Relaxed structures: ZnS

Films of ZnS with (11-20) faces were cut to different thicknesses. Each has the bulk's composition, and bare surfaces. The in-plane lattice was held at the bulk's, and all atoms relaxed.

ZnS (R3m), relaxed in LDA (Quantum ESPRESSO):
{"group": "R3m", "cell": {"a": 3.741, "c": 27.601}, "sites": [["S", "3a", 0, 0, 0.4722], ["S", "3a", 0, 0, 0.6946], ["S", "3a", 0, 0, 0.9168], ["Zn", "3a", 0, 0, 0], ["Zn", "3a", 0, 0, 0.5554], ["Zn", "3a", 0, 0, 0.7777]]}

The (11-20) surface of ZnS (R3m), 3.7 Å film, relaxed in LDA (Quantum ESPRESSO):
12
Lattice="9.4502 -0.0001 0 -1.4806 6.3075 0 0 0 14.8732" pbc="T T F"
S 7.38 5.003 6.324
S 5.391 0.063 6.365
S 1.374 3.634 6.378
Zn 5.299 4.785 7.088
Zn 1.94 5.659 7.11
Zn -0.702 3.458 7.165
Zn 0.038 0.304 7.708
Zn 6.04 1.631 7.785
Zn 2.681 2.505 7.763
S 2.115 0.48 8.496
S 8.12 1.849 8.549
S 4.651 3.217 8.509

The (11-20) surface of ZnS (R3m), 5.6 Å film, relaxed in LDA (Quantum ESPRESSO):
18
Lattice="9.4502 -0.0001 0 -1.4806 6.3075 0 0 0 16.7464" pbc="T T F"
S 5.423 0.217 6.39
S 1.467 3.514 6.387
S 7.454 5.161 6.364
Zn -0.696 3.452 6.89
Zn 5.321 4.843 6.868
Zn 1.98 5.617 6.865
S 2.189 0.463 8.373
Zn 5.851 1.306 8.373
S 8.118 1.854 8.373
Zn 2.36 2.779 8.373
S 4.648 3.279 8.373
Zn 7.912 6.208 8.373
Zn -0.696 3.452 9.856
Zn 5.321 4.843 9.878
Zn 1.98 5.617 9.881
S 5.423 0.217 10.356
S 1.467 3.514 10.36
S 7.454 5.161 10.383

The (11-20) surface of ZnS (R3m), 7.5 Å film, relaxed in LDA (Quantum ESPRESSO):
24
Lattice="9.4502 -0.0001 0 -1.4806 6.3075 0 0 0 18.6196" pbc="T T F"
S 7.458 5.14 6.325
S 5.442 0.198 6.377
S 1.461 3.562 6.373
Zn 5.347 4.853 6.932
Zn 2.008 5.633 6.946
Zn -0.675 3.485 6.981
Zn 5.901 1.347 8.278
Zn 2.417 2.772 8.269
Zn 7.922 6.255 8.254
S 2.196 0.477 8.4
S 8.146 1.884 8.43
S 4.673 3.29 8.399
S 5.414 0.136 10.221
S 1.456 3.631 10.219
S 7.406 5.038 10.19
Zn 5.16 4.5 10.342
Zn 8.663 3.101 10.365
Zn 1.676 5.926 10.351
Zn 0.065 0.331 11.638
Zn 6.087 1.7 11.687
Zn 2.748 2.479 11.673
S 2.201 0.408 12.246
S 4.702 3.352 12.243
S 8.198 1.986 12.294
